Trigonal Ni2CuAl2 from first principles

The starting structure is that of Al (Fm-3m), with 2/5 of the Al replaced by Ni and 1/5 of the Al replaced by Cu in one ordered arrangement.

Structure relaxed by PBEsol in the program VASP. Relaxed separately: the machine-learned potential PET-OMat-S.

Computing times, on virtual CPUs of a shared server
Method | k-points | One run
PBEsol (VASP) | 15×15×15 | 2.3 min on 2 CPUs
r2SCAN (VASP) | 15×15×15 | 3.1 min on 8 CPUs
PET-OMat-S | n/a | under 1 s on 1 CPU
One run is the wall time to compute the 5-atom cell from scratch, at fixed geometry with those k-points, plus any analysis of its bands, orbitals and charges, which differs between methods.

The properties listed below are for a state with no moment on Ni. The plasma energy is the unscreened one, from the bands' slopes on the Fermi surface, which was sampled on a fine grid of its own, and not on the k-mesh. It is not the plasmon's energy, which is shifted by transitions between bands. Among metals that have been measured, Drude fits to optical data mostly come within 10% of such values for simple and noble metals. They are up to about 40% lower for transition metals and their compounds, and lower still for strongly correlated ones. The mean over directions is a root mean square. The product ρλ of resistivity and mean free path follows from the Fermi surface alone, which was sampled on a fine grid of its own, and not on the k-mesh. It assumes one mean free path λ for all electrons, and gives neither ρ nor λ by itself. The smaller it is, the less resistivity a thin film's or wire's surfaces add. As a guide to real films it is rough: among metals that have been measured, fits to resistivity against thickness match it for some, and are larger for most, at times tenfold. The mean over directions is a harmonic one.

The crystal is trigonal (R3m). Its primitive cell in fractional coordinates:
a, b, c = 2.672, 2.672, 9.921 Å; α, β, γ = 97.74°, 97.74°, 60°
Al 0.1977 0.1977 0.593
Al 0.4 0.4 0.1999
Ni 0.002 0.002 0.006
Ni 0.799 0.799 0.3971
Cu 0.6014 0.6014 0.8041

Property | PBEsol | PET-OMat-S
Formation energy (eV/atom) | −0.256 | −0.254
Volume per atom (Å³) | 12.12 | 12.48
Drude plasma energy (mean over directions), in eV | 5.15 | n/a
Resistivity times mean free path, ρλ (mean over directions), in 10⁻¹⁶ Ω m² | 10.8 | n/a

It has no band gap in PBEsol. The force field EAM disagrees on the volume per atom, giving 13.39 Å³.

At 0 K, PET-OMat-S finds no imaginary vibration in a supercell of 80 atoms.